Relaxed structures: Zr5Pb3Se

One point defect at a time was put into Zr5Pb3Se: Se vacancy; Zr-on-Pb antisite; Pb interstitial. The perfect cell has 36 atoms. Its lattice was held, and the atoms relaxed.

Zr5Pb3Se (P63/mcm), relaxed in r2SCAN:
{"group": "P6_3/mcm", "cell": {"a": 8.713, "c": 6.121}, "sites": [["Pb", "6g", 0, 0.3951, 0.75], ["Se", "2b", 0, 0, 0], ["Zr", "4d", "1/3", "2/3", 0], ["Zr", "6g", 0, 0.2609, 0.25]]}

Zr5Pb3Se (P63/mcm), relaxed in PBEsol:
{"group": "P6_3/mcm", "cell": {"a": 8.632, "c": 6.047}, "sites": [["Pb", "6g", 0, 0.3952, 0.75], ["Se", "2b", 0, 0, 0], ["Zr", "4d", "1/3", "2/3", 0], ["Zr", "6g", 0, 0.2598, 0.25]]}

A neutral Se vacancy in Zr5Pb3Se (P63/mcm), 36-atom cell, relaxed in r2SCAN:
{"group": "P-31m", "cell": {"a": 8.713, "c": 12.242}, "sites": [["Pb", "6k", 0, 0.3933, 0.8733], ["Pb", "6k", 0, 0.3952, 0.3756], ["Se", "1b", 0, 0, 0.5], ["Se", "2e", 0, 0, 0.2319], ["Zr", "2c", "1/3", "2/3", 0], ["Zr", "2d", "1/3", "2/3", 0.5], ["Zr", "4h", "1/3", "2/3", 0.2508], ["Zr", "6k", 0, 0.2564, 0.6306], ["Zr", "6k", 0, 0.2564, 0.1096]]}

A neutral Se vacancy in Zr5Pb3Se (P63/mcm), 36-atom cell, relaxed in PBEsol:
{"group": "P-31m", "cell": {"a": 8.632, "c": 12.094}, "sites": [["Pb", "6k", 0, 0.3928, 0.8735], ["Pb", "6k", 0, 0.3957, 0.3755], ["Se", "1b", 0, 0, 0.5], ["Se", "2e", 0, 0, 0.2319], ["Zr", "2c", "1/3", "2/3", 0], ["Zr", "2d", "1/3", "2/3", 0.5], ["Zr", "4h", "1/3", "2/3", 0.2506], ["Zr", "6k", 0, 0.2546, 0.6307], ["Zr", "6k", 0, 0.2568, 0.1105]]}

A neutral Zr-on-Pb antisite in Zr5Pb3Se (P63/mcm), 36-atom cell, relaxed in r2SCAN:
{"group": "Amm2", "cell": {"a": 12.242, "b": 15.091, "c": 8.713}, "sites": [["Pb", "2b", 0.5, 0, 0.6065], ["Pb", "4c", 0.24, 0, 0.4031], ["Pb", "4d", 0, 0.197, 0.1942], ["Pb", "4e", 0.5, 0.1974, 0.1973], ["Pb", "8f", 0.2522, 0.1978, 0.8024], ["Se", "4c", 0.1261, 0, 0.005], ["Se", "4c", 0.3758, 0, 0.0015], ["Zr", "2a", 0, 0, 0.2611], ["Zr", "2a", 0, 0, 0.5951], ["Zr", "2b", 0.5, 0, 0.2628], ["Zr", "4c", 0.2469, 0, 0.7443], ["Zr", "4d", 0, 0.1227, 0.8596], ["Zr", "4e", 0.5, 0.1307, 0.8703], ["Zr", "8f", 0.1252, 0.1689, 0.4982], ["Zr", "8f", 0.2523, 0.1298, 0.1303], ["Zr", "8f", 0.3764, 0.1656, 0.5001]]}

A neutral Zr-on-Pb antisite in Zr5Pb3Se (P63/mcm), 36-atom cell, relaxed in PBEsol:
{"group": "Amm2", "cell": {"a": 12.094, "b": 14.951, "c": 8.632}, "sites": [["Pb", "2a", 0, 0, 0.6064], ["Pb", "4c", 0.2586, 0, 0.4018], ["Pb", "4d", 0, 0.1976, 0.1976], ["Pb", "4e", 0.5, 0.197, 0.1944], ["Pb", "8f", 0.2482, 0.1981, 0.8025], ["Se", "4c", 0.1243, 0, 0.0016], ["Se", "4c", 0.3742, 0, 0.003], ["Zr", "2a", 0, 0, 0.2619], ["Zr", "2b", 0.5, 0, 0.2595], ["Zr", "2b", 0.5, 0, 0.5957], ["Zr", "4c", 0.2513, 0, 0.7443], ["Zr", "4d", 0, 0.13, 0.8711], ["Zr", "4e", 0.5, 0.1233, 0.8608], ["Zr", "8f", 0.1239, 0.1657, 0.5003], ["Zr", "8f", 0.2483, 0.1291, 0.1297], ["Zr", "8f", 0.3747, 0.168, 0.4993]]}

A neutral Pb interstitial in Zr5Pb3Se (P63/mcm), 36-atom cell, relaxed in r2SCAN:
37
Lattice="8.7129 0 0 -4.3564 7.5456 0 0 0 12.2417" pbc="T T T"
Zr 4.212 2.45 0.052
Zr 0.129 5.123 0.052
Zr 2.28 0.012 1.452
Zr 3.206 5.577 1.452
Pb 5.279 0.012 1.558
Pb 1.706 2.98 1.558
Zr -1.087 1.882 1.718
Pb -2.675 4.633 1.748
Se -4.274 7.403 3.044
Zr 4.338 2.45 3.052
Zr 0.066 5.014 3.052
Pb -1.692 2.931 4.421
Pb 2.666 4.471 4.548
Pb -0.848 7.472 4.548
Zr 1.189 1.877 4.557
Zr -3.154 5.462 4.616
Zr 2.136 7.455 4.557
Se -4.225 7.319 6.017
Zr 4.435 2.435 6.092
Zr 0.03 4.922 6.092
Zr -1.063 1.841 6.958
Zr 3.177 5.393 7.462
Zr -1.903 7.49 7.462
Pb 1.795 2.825 7.628
Pb -2.61 4.521 7.616
Pb 1.012 7.404 7.628
Pb -4.216 7.302 9.034
Zr 4.561 2.434 9.209
Zr -0.032 4.812 9.209
Se -1.214 2.102 9.402
Pb 2.691 4.55 10.621
Pb -0.93 7.49 10.621
Zr 1.177 2.001 10.791
Zr 2.035 7.527 10.791
Zr -3.223 5.583 10.986
Pb -1.86 3.221 11.581
Se -0.046 0.08 12.225

A neutral Pb interstitial in Zr5Pb3Se (P63/mcm), 36-atom cell, relaxed in PBEsol:
37
Lattice="8.6321 0 0 -4.3161 7.4756 0 0 0 12.0937" pbc="T T T"
Zr 4.162 2.437 0.047
Zr 0.125 5.09 0.047
Zr 2.255 0.015 1.44
Zr 3.176 5.53 1.44
Pb 5.231 0.016 1.546
Pb 1.687 2.954 1.546
Zr -1.048 1.815 1.701
Pb -2.651 4.592 1.724
Zr 4.296 2.428 3.015
Zr 0.065 4.969 3.014
Se -4.223 7.314 3.026
Pb -1.674 2.899 4.349
Zr 1.174 1.847 4.503
Pb 2.642 4.428 4.497
Pb -0.84 7.401 4.497
Zr 2.129 7.383 4.503
Zr -3.118 5.401 4.561
Zr 4.392 2.409 6.017
Zr 0.033 4.877 6.017
Se -4.173 7.228 5.961
Zr -1.048 1.815 6.851
Zr 3.151 5.331 7.387
Zr -1.876 7.413 7.387
Pb 1.768 2.791 7.541
Pb -2.588 4.482 7.517
Pb 1.015 7.34 7.541
Pb -4.203 7.28 8.927
Zr 4.512 2.421 9.096
Zr -0.036 4.779 9.097
Se -1.244 2.155 9.251
Pb 2.66 4.525 10.49
Pb -0.933 7.434 10.49
Zr 6.336 0.029 10.677
Zr 1.123 2.003 10.677
Zr -3.172 5.494 10.788
Pb -1.825 3.161 11.476
Se -0.015 0.026 12.066
